Relaxed structures: ScAlN2

One point defect at a time was put into ScAlN2: Sc vacancy; Al vacancy; Al interstitial. The perfect cell has 28 atoms. Its lattice was held, and the atoms relaxed.

A neutral Sc vacancy in ScAlN2 (R3m), 28-atom cell, spin-polarized, relaxed in r2SCAN (VASP):
{"group": "R3", "cell": {"a": 8.622, "c": 16.255}, "sites": [["Al", "3a", 0, 0, 0.5737], ["Al", "9b", 0.0503, 0.2445, 0.2407], ["Al", "9b", 0.1455, 0.7124, 0.5701], ["N", "3a", 0, 0, 0.2183], ["N", "3a", 0, 0, 0.6902], ["N", "9b", 0.0469, 0.2395, 0.8681], ["N", "9b", 0.0551, 0.2405, 0.3565], ["N", "9b", 0.1398, 0.7131, 0.6842], ["N", "9b", 0.1428, 0.7136, 0.2037], ["Sc", "9b", 0.0509, 0.243, 0.7372], ["Sc", "9b", 0.1457, 0.7233, 0.0717]]}

A neutral Sc vacancy in ScAlN2 (R3m), 28-atom cell, spin-polarized, relaxed in PBE (VASP):
{"group": "R3", "cell": {"a": 8.669, "c": 16.324}, "sites": [["Al", "3a", 0, 0, 0.4264], ["Al", "9b", 0.0459, 0.812, 0.0966], ["Al", "9b", 0.1393, 0.4228, 0.426], ["N", "3a", 0, 0, 0.3094], ["N", "3a", 0, 0, 0.7814], ["N", "9b", 0.0471, 0.8041, 0.9824], ["N", "9b", 0.0476, 0.8099, 0.4634], ["N", "9b", 0.1409, 0.4272, 0.7988], ["N", "9b", 0.1471, 0.4263, 0.3096], ["Sc", "9b", 0.0556, 0.8118, 0.5951], ["Sc", "9b", 0.1416, 0.4241, 0.9295]]}

A neutral Al vacancy in ScAlN2 (R3m), 28-atom cell, spin-polarized, relaxed in r2SCAN (VASP):
{"group": "R3", "cell": {"a": 8.622, "c": 16.255}, "sites": [["Al", "9b", 0.0369, 0.2298, 0.67], ["Al", "9b", 0.1471, 0.7054, 0.0021], ["N", "3a", 0, 0, 0.1296], ["N", "3a", 0, 0, 0.633], ["N", "9b", 0.0397, 0.236, 0.2988], ["N", "9b", 0.0438, 0.2359, 0.7846], ["N", "9b", 0.0972, 0.7272, 0.6261], ["N", "9b", 0.1437, 0.7111, 0.1166], ["Sc", "3a", 0, 0, 0.5017], ["Sc", "9b", 0.0489, 0.2386, 0.1656], ["Sc", "9b", 0.1395, 0.712, 0.4976]]}

A neutral Al vacancy in ScAlN2 (R3m), 28-atom cell, spin-polarized, relaxed in PBE (VASP):
{"group": "R3", "cell": {"a": 8.669, "c": 16.324}, "sites": [["Al", "9b", 0.0381, 0.8125, 0.6649], ["Al", "9b", 0.1407, 0.4357, 0.9966], ["N", "3a", 0, 0, 0.3672], ["N", "3a", 0, 0, 0.8694], ["N", "9b", 0.0365, 0.6061, 0.7079], ["N", "9b", 0.0443, 0.8104, 0.5498], ["N", "9b", 0.1362, 0.4305, 0.3683], ["N", "9b", 0.1411, 0.4303, 0.8815], ["Sc", "3a", 0, 0, 0.4984], ["Sc", "9b", 0.0456, 0.8062, 0.1686], ["Sc", "9b", 0.1431, 0.4272, 0.501]]}

A neutral Al interstitial in ScAlN2 (R3m), 28-atom cell, spin-polarized, relaxed in r2SCAN (VASP):
29
Lattice="4.888 -0.9407 -5.4183 -1.6293 4.7035 -5.4183 3.2587 3.7628 5.4183" pbc="T T T"
N 3.165 1.906 -7.268
N 1.625 4.714 -7.333
N 5.016 4.592 -7.144
Al 1.625 4.707 -5.452
Al 3.267 1.855 -5.412
Al 4.734 4.792 -5.183
N -0.002 3.85 -4.855
N 4.844 0.901 -4.793
N 3.178 3.724 -4.847
N 4.878 6.643 -4.795
Sc -0.134 3.632 -2.776
Sc 3.451 3.704 -2.767
Sc 1.602 6.772 -2.773
Sc 6.514 3.783 -2.685
Sc 4.991 0.862 -2.624
Sc 1.628 1.064 -2.643
Sc 4.766 6.535 -2.637
N 4.939 2.732 -1.848
N 1.66 2.982 -1.728
N 3.11 5.576 -1.717
Al 1.63 4.702 -1.175
Al 4.916 2.843 0.008
Al 8.113 2.83 0.002
Al 1.622 2.639 0.217
Al 3.418 5.73 0.234
N 3.324 1.845 0.572
N 1.628 4.692 0.602
N 4.95 4.683 0.621
N 3.304 3.835 3.564
